Y2SiGe3 (C2221)

Y2SiGe3 was derived from YSi2 (I41/amd) by replacing 75% of the Si by Ge in an ordered pattern.

We optimised the atoms and lattice with plane-wave r2SCAN, keeping the symmetry. For comparison we relaxed it with PBEsol and the machine-learned potential PET-OMAD-S.

Computing times, on virtual CPUs of a shared AMD EPYC server
Method | k-points | One run
r2SCAN | 6×6×6 | 2.3 min on 1 CPU
PBEsol | 6×6×6 | 84 s on 1 CPU
r2SCAN (second run) | 6×6×6 | 99 s on 1 CPU
PET-OMAD-S | n/a | under 1 s on 1 CPU
One run is the wall time to compute the 12-atom cell from scratch, at fixed geometry with those k-points, plus any analysis of its bands, orbitals and charges, which differs between methods.

The density of states is a broadened average over interpolated bands, and can be 20% or more from the value at the Fermi level itself.

Formation energy (eV/atom): r2SCAN gives −0.565, PBEsol gives −0.597, PET-OMAD-S gives −0.602
Volume per atom (Å³): r2SCAN gives 21.10, PBEsol gives 20.54, PET-OMAD-S gives 20.53
Bulk modulus (GPa): PBEsol gives 80, PET-OMAD-S gives 78
Density of states within 0.4 eV of E_F (states/eV per atom): r2SCAN gives 0.34, PBEsol gives 0.36

It has no band gap in r2SCAN, and the states at the Fermi level are mainly Y d and Ge p.

At 0 K, r2SCAN finds no imaginary vibration at the zone centre. Its r2SCAN energy of mixing from YSi2 and YGe2 in the I41/amd structure is +14 meV/atom.

The crystal is orthorhombic (C2221). Its primitive cell in fractional coordinates:
a, b, c = 5.595, 5.599, 8.553 Å; α, β, γ = 90°, 109.09°, 90°
Ge 0.0701 0 0.1401
Ge 0.9192 0.7514 0.3374
Ge 0.4182 0.2486 0.3374
Ge 0.0818 0.7486 0.6626
Ge 0.5808 0.2514 0.6626
Ge 0.4299 0.5 0.8599
Si 0.5834 0.5 0.1669
Si 0.9166 0 0.8331
Y 0.4997 0.75 0.5
Y 0.0003 0.25 0.5
Y 0.0001 0.5 0.0001
Y 0.4999 0 0.9999